Relaxed structures: Cu3Ge

In Cu3Ge, every Cu atom was replaced by Zn, Ag or Au. Each began in the structure of Cu3Ge, and the atoms and the lattice relaxed within its symmetry.

Cu3Ge (Pm-3m), relaxed in WC (Quantum ESPRESSO):
{"group": "Pm-3m", "cell": {"a": 3.658}, "sites": [["Cu", "3c", 0, 0.5, 0.5], ["Ge", "1a", 0, 0, 0]]}

Cu3Ge (Pm-3m), relaxed in r2SCAN+D3(BJ)+SOC (our DFT code):
{"group": "Pm-3m", "cell": {"a": 3.643}, "sites": [["Cu", "3c", 0, 0.5, 0.5], ["Ge", "1a", 0, 0, 0]]}

Cu3Ge (Pm-3m), relaxed in rev-vdW-DF2 (CP2K):
{"group": "Pm-3m", "cell": {"a": 3.734}, "sites": [["Cu", "3c", 0, 0.5, 0.5], ["Ge", "1a", 0, 0, 0]]}

Zn3Ge (Pm-3m), unstable to distortion according to a learned potential, relaxed in PBEsol (our DFT code):
{"group": "Pm-3m", "cell": {"a": 3.952}, "sites": [["Ge", "1a", 0, 0, 0], ["Zn", "3c", 0, 0.5, 0.5]]}

Zn3Ge (Pm-3m), unstable to distortion according to a learned potential, relaxed in WC (Quantum ESPRESSO):
{"group": "Pm-3m", "cell": {"a": 3.952}, "sites": [["Ge", "1a", 0, 0, 0], ["Zn", "3c", 0, 0.5, 0.5]]}

Zn3Ge (Pm-3m), unstable to distortion according to a learned potential, relaxed in vdW-DF3-opt2 (Quantum ESPRESSO):
{"group": "Pm-3m", "cell": {"a": 3.988}, "sites": [["Ge", "1a", 0, 0, 0], ["Zn", "3c", 0, 0.5, 0.5]]}

Zn3Ge (Pm-3m), unstable to distortion according to a learned potential, relaxed in r2SCAN+D3(BJ)+SOC (our DFT code):
{"group": "Pm-3m", "cell": {"a": 3.931}, "sites": [["Ge", "1a", 0, 0, 0], ["Zn", "3c", 0, 0.5, 0.5]]}

Zn3Ge (Pm-3m), unstable to distortion according to a learned potential, relaxed in HSE06 (our DFT code):
{"group": "Pm-3m", "cell": {"a": 4.024}, "sites": [["Ge", "1a", 0, 0, 0], ["Zn", "3c", 0, 0.5, 0.5]]}

Zn3Ge (Pm-3m), unstable to distortion according to a learned potential, relaxed in rev-vdW-DF2 (CP2K):
{"group": "Pm-3m", "cell": {"a": 4.049}, "sites": [["Ge", "1a", 0, 0, 0], ["Zn", "3c", 0, 0.5, 0.5]]}

Ag3Ge (Pm-3m), relaxed in WC (Quantum ESPRESSO):
{"group": "Pm-3m", "cell": {"a": 4.074}, "sites": [["Ag", "3c", 0, 0.5, 0.5], ["Ge", "1a", 0, 0, 0]]}

Ag3Ge (Pm-3m), relaxed in r2SCAN+D3(BJ)+SOC (our DFT code):
{"group": "Pm-3m", "cell": {"a": 4.075}, "sites": [["Ag", "3c", 0, 0.5, 0.5], ["Ge", "1a", 0, 0, 0]]}

Ag3Ge (Pm-3m), relaxed in rev-vdW-DF2 (CP2K):
{"group": "Pm-3m", "cell": {"a": 4.145}, "sites": [["Ag", "3c", 0, 0.5, 0.5], ["Ge", "1a", 0, 0, 0]]}

Au3Ge (Pm-3m), unstable to distortion according to a learned potential, relaxed in WC (Quantum ESPRESSO):
{"group": "Pm-3m", "cell": {"a": 4.119}, "sites": [["Au", "3c", 0, 0.5, 0.5], ["Ge", "1a", 0, 0, 0]]}

Au3Ge (Pm-3m), unstable to distortion according to a learned potential, relaxed in r2SCAN+D3(BJ)+SOC (our DFT code):
{"group": "Pm-3m", "cell": {"a": 4.109}, "sites": [["Au", "3c", 0, 0.5, 0.5], ["Ge", "1a", 0, 0, 0]]}

Au3Ge (Pm-3m), unstable to distortion according to a learned potential, relaxed in HSE06 (our DFT code):
{"group": "Pm-3m", "cell": {"a": 4.146}, "sites": [["Au", "3c", 0, 0.5, 0.5], ["Ge", "1a", 0, 0, 0]]}

Au3Ge (Pm-3m), unstable to distortion according to a learned potential, relaxed in rev-vdW-DF2 (CP2K):
{"group": "Pm-3m", "cell": {"a": 4.169}, "sites": [["Au", "3c", 0, 0.5, 0.5], ["Ge", "1a", 0, 0, 0]]}

Zn3Ge (Pm-3m), held on the lattice of Cu3Ge, relaxed in r2SCAN (our DFT code):
{"group": "Pm-3m", "cell": {"a": 3.672}, "sites": [["Ge", "1a", 0, 0, 0], ["Zn", "3c", 0, 0.5, 0.5]]}

Zn3Ge (Pm-3m), held on the lattice of Cu3Ge, relaxed in PBEsol (our DFT code):
{"group": "Pm-3m", "cell": {"a": 3.657}, "sites": [["Ge", "1a", 0, 0, 0], ["Zn", "3c", 0, 0.5, 0.5]]}

Zn3Ge (Pm-3m), held on the lattice of Cu3Ge, relaxed in WC (Quantum ESPRESSO):
{"group": "Pm-3m", "cell": {"a": 3.658}, "sites": [["Ge", "1a", 0, 0, 0], ["Zn", "3c", 0, 0.5, 0.5]]}

Zn3Ge (Pm-3m), held on the lattice of Cu3Ge, relaxed in vdW-DF3-opt2 (Quantum ESPRESSO):
{"group": "Pm-3m", "cell": {"a": 3.678}, "sites": [["Ge", "1a", 0, 0, 0], ["Zn", "3c", 0, 0.5, 0.5]]}

Zn3Ge (Pm-3m), held on the lattice of Cu3Ge, relaxed in r2SCAN+D3(BJ)+SOC (our DFT code):
{"group": "Pm-3m", "cell": {"a": 3.643}, "sites": [["Ge", "1a", 0, 0, 0], ["Zn", "3c", 0, 0.5, 0.5]]}

Zn3Ge (Pm-3m), held on the lattice of Cu3Ge, relaxed in HSE06 (our DFT code):
{"group": "Pm-3m", "cell": {"a": 3.713}, "sites": [["Ge", "1a", 0, 0, 0], ["Zn", "3c", 0, 0.5, 0.5]]}

Zn3Ge (Pm-3m), held on the lattice of Cu3Ge, relaxed in rev-vdW-DF2 (CP2K):
{"group": "Pm-3m", "cell": {"a": 3.734}, "sites": [["Ge", "1a", 0, 0, 0], ["Zn", "3c", 0, 0.5, 0.5]]}
